Relaxed structures: Y2Ir4NiGa3

In Y2Ir4NiGa3, one Ir atom in 12 (site 1 of 3) was replaced by Fe, Rh or Au. All runs used one cell of 30 atoms, in which the atoms and the lattice relaxed.

Y2Ir4NiGa3 (C222), relaxed in PBEsol:
{"group": "C222", "cell": {"a": 5.63, "b": 5.64, "c": 10.743}, "sites": [["Ga", "2b", 0, 0.5, 0], ["Ga", "4k", 0.25, 0.25, 0.3631], ["Ir", "2c", 0, 0.5, 0.5], ["Ir", "2d", 0, 0, 0.5], ["Ir", "4k", 0.25, 0.25, 0.1382], ["Ni", "2a", 0, 0, 0], ["Y", "4k", 0.25, 0.25, 0.7534]]}

Y2Ir4NiGa3 (C222), relaxed in HSE06 (doubtful: it relaxed to a cell whose proportions differ from the given one's by over 8%):
{"group": "C222", "cell": {"a": 5.831, "b": 5.836, "c": 10.237}, "sites": [["Ga", "2b", 0, 0.5, 0], ["Ga", "4k", 0.25, 0.25, 0.6311], ["Ir", "2c", 0, 0.5, 0.5], ["Ir", "2d", 0, 0, 0.5], ["Ir", "4k", 0.25, 0.25, 0.8674], ["Ni", "2a", 0, 0, 0], ["Y", "4k", 0.25, 0.25, 0.2534]]}

Fe substituting for Ir (site 1 of 3) in Y2Ir4NiGa3 (C222), 1 in 12, spin-polarized, relaxed in PBEsol:
{"group": "C222", "cell": {"a": 5.584, "b": 16.72, "c": 10.888}, "sites": [["Fe", "2d", 0, 0, 0.5], ["Ga", "2a", 0, 0, 0], ["Ga", "4g", 0, 0.3295, 0], ["Ga", "4k", 0.25, 0.25, 0.3691], ["Ga", "8l", 0.2489, 0.4197, 0.6407], ["Ir", "2c", 0, 0.5, 0.5], ["Ir", "4h", 0, 0.159, 0.5], ["Ir", "4h", 0, 0.3357, 0.5], ["Ir", "4k", 0.25, 0.25, 0.1448], ["Ir", "8l", 0.2488, 0.4152, 0.8631], ["Ni", "2b", 0, 0.5, 0], ["Ni", "4g", 0, 0.1688, 0], ["Y", "4k", 0.25, 0.25, 0.7474], ["Y", "8l", 0.2491, 0.085, 0.2421]]}

Rh substituting for Ir (site 1 of 3) in Y2Ir4NiGa3 (C222), 1 in 12, relaxed in PBEsol:
{"group": "C222", "cell": {"a": 5.636, "b": 16.938, "c": 10.717}, "sites": [["Ga", "2a", 0, 0, 0], ["Ga", "4g", 0, 0.3341, 0], ["Ga", "4k", 0.25, 0.25, 0.3626], ["Ga", "8l", 0.2469, 0.083, 0.6356], ["Ir", "2c", 0, 0.5, 0.5], ["Ir", "4h", 0, 0.1677, 0.5], ["Ir", "4h", 0, 0.334, 0.5], ["Ir", "4k", 0.25, 0.25, 0.1372], ["Ir", "8l", 0.2494, 0.0831, 0.8612], ["Ni", "2b", 0, 0.5, 0], ["Ni", "4g", 0, 0.1663, 0], ["Rh", "2d", 0, 0, 0.5], ["Y", "4k", 0.25, 0.25, 0.754], ["Y", "8l", 0.2479, 0.4164, 0.2467]]}

Rh substituting for Ir (site 1 of 3) in Y2Ir4NiGa3 (C222), 1 in 12, relaxed in r2SCAN:
{"group": "C222", "cell": {"a": 5.772, "b": 17.304, "c": 10.443}, "sites": [["Ga", "2a", 0, 0, 0], ["Ga", "4g", 0, 0.3338, 0], ["Ga", "4k", 0.25, 0.25, 0.3665], ["Ga", "8l", 0.248, 0.0831, 0.6325], ["Ir", "2c", 0, 0.5, 0.5], ["Ir", "4h", 0, 0.167, 0.5], ["Ir", "4h", 0, 0.3338, 0.5], ["Ir", "4k", 0.25, 0.25, 0.1344], ["Ir", "8l", 0.2496, 0.0831, 0.8645], ["Ni", "2b", 0, 0.5, 0], ["Ni", "4g", 0, 0.1665, 0], ["Rh", "2d", 0, 0, 0.5], ["Y", "4k", 0.25, 0.25, 0.7497], ["Y", "8l", 0.2483, 0.4162, 0.2502]]}

Au substituting for Ir (site 1 of 3) in Y2Ir4NiGa3 (C222), 1 in 12, relaxed in PBEsol:
{"group": "C222", "cell": {"a": 5.649, "b": 16.952, "c": 10.764}, "sites": [["Au", "2d", 0, 0, 0.5], ["Ga", "2a", 0, 0, 0], ["Ga", "4g", 0, 0.3353, 0], ["Ga", "4k", 0.25, 0.25, 0.3601], ["Ga", "8l", 0.2416, 0.4132, 0.6369], ["Ir", "2c", 0, 0.5, 0.5], ["Ir", "4h", 0, 0.168, 0.5], ["Ir", "4h", 0, 0.3308, 0.5], ["Ir", "4k", 0.25, 0.25, 0.1349], ["Ir", "8l", 0.2498, 0.0823, 0.8608], ["Ni", "2b", 0, 0.5, 0], ["Ni", "4g", 0, 0.165, 0], ["Y", "4k", 0.25, 0.25, 0.7605], ["Y", "8l", 0.2496, 0.0842, 0.244]]}

Au substituting for Ir (site 1 of 3) in Y2Ir4NiGa3 (C222), 1 in 12, relaxed in r2SCAN:
{"group": "C222", "cell": {"a": 5.737, "b": 17.191, "c": 10.641}, "sites": [["Au", "2d", 0, 0, 0.5], ["Ga", "2a", 0, 0, 0], ["Ga", "4g", 0, 0.3344, 0], ["Ga", "4k", 0.25, 0.25, 0.3638], ["Ga", "8l", 0.2407, 0.4132, 0.6357], ["Ir", "2c", 0, 0.5, 0.5], ["Ir", "4h", 0, 0.1668, 0.5], ["Ir", "4h", 0, 0.3312, 0.5], ["Ir", "4k", 0.25, 0.25, 0.1347], ["Ir", "8l", 0.2498, 0.0826, 0.8628], ["Ni", "2b", 0, 0.5, 0], ["Ni", "4g", 0, 0.1658, 0], ["Y", "4k", 0.25, 0.25, 0.7578], ["Y", "8l", 0.2494, 0.0847, 0.244]]}

Au substituting for Ir (site 1 of 3) in Y2Ir4NiGa3 (C222), 1 in 12, relaxed in HSE06:
{"group": "C222", "cell": {"a": 5.719, "b": 17.142, "c": 10.696}, "sites": [["Au", "2d", 0, 0, 0.5], ["Ga", "2a", 0, 0, 0], ["Ga", "4g", 0, 0.3343, 0], ["Ga", "4k", 0.25, 0.25, 0.3645], ["Ga", "8l", 0.2393, 0.4129, 0.6352], ["Ir", "2c", 0, 0.5, 0.5], ["Ir", "4h", 0, 0.1664, 0.5], ["Ir", "4h", 0, 0.3309, 0.5], ["Ir", "4k", 0.25, 0.25, 0.1362], ["Ir", "8l", 0.2498, 0.0826, 0.8615], ["Ni", "2b", 0, 0.5, 0], ["Ni", "4g", 0, 0.1657, 0], ["Y", "4k", 0.25, 0.25, 0.7594], ["Y", "8l", 0.2488, 0.0848, 0.242]]}
